Relaxed structures: BaTiO3

Biaxial strain was applied to BaTiO3 in the (001) plane. Positive strain is tensile. The atoms and the rest of the lattice relaxed, so that the only stress is the imposed one.

BaTiO3 (Pm), +0.5% biaxial strain in the (001) plane, relaxed in PBEsol (VASP) (doubtful):
{"group": "Pm", "cell": {"a": 3.988, "b": 3.988, "c": 4.042, "beta": 90.01}, "sites": [["Ba", "1b", 0.5002, 0.5, 0.4189], ["O", "1a", 0.4994, 0, 0.9355], ["O", "1a", 0.9998, 0, 0.4469], ["O", "1b", 0.9997, 0.5, 0.9355], ["Ti", "1a", 0.0008, 0, 0.9032]]}

BaTiO3 (Pm), +1% biaxial strain in the (001) plane, relaxed in PBEsol (VASP) (doubtful):
{"group": "Pm", "cell": {"a": 4.008, "b": 4.008, "c": 4.018, "beta": 90.01}, "sites": [["Ba", "1b", 0.5001, 0.5, 0.4199], ["O", "1a", 0.4995, 0, 0.9349], ["O", "1a", 0.9999, 0, 0.4452], ["O", "1b", 0.9998, 0.5, 0.9349], ["Ti", "1a", 0.0006, 0, 0.9051]]}

BaTiO3 (Pm), +1.5% biaxial strain in the (001) plane, relaxed in PBEsol (VASP) (doubtful):
{"group": "Pm", "cell": {"a": 3.997, "b": 4.028, "c": 4.028, "beta": 90.0}, "sites": [["Ba", "1b", 0.5793, 0.5, 0.4999], ["O", "1a", 0.0656, 0, 0.5004], ["O", "1a", 0.5563, 0, 0.0001], ["O", "1b", 0.0656, 0.5, 0.0001], ["Ti", "1a", 0.0932, 0, 0.9995]]}

BaTiO3 (Pm), +1.5% biaxial strain in the (001) plane, other dimensions held, relaxed in PBEsol (VASP) (doubtful):
{"group": "Pm", "cell": {"a": 4.028, "b": 4.028, "c": 4.067, "beta": 90.0}, "sites": [["Ba", "1b", 0.5001, 0.5, 0.4172], ["O", "1a", 0.4996, 0, 0.936], ["O", "1a", 0.9999, 0, 0.4502], ["O", "1b", 0.9999, 0.5, 0.936], ["Ti", "1a", 0.0005, 0, 0.9007]]}
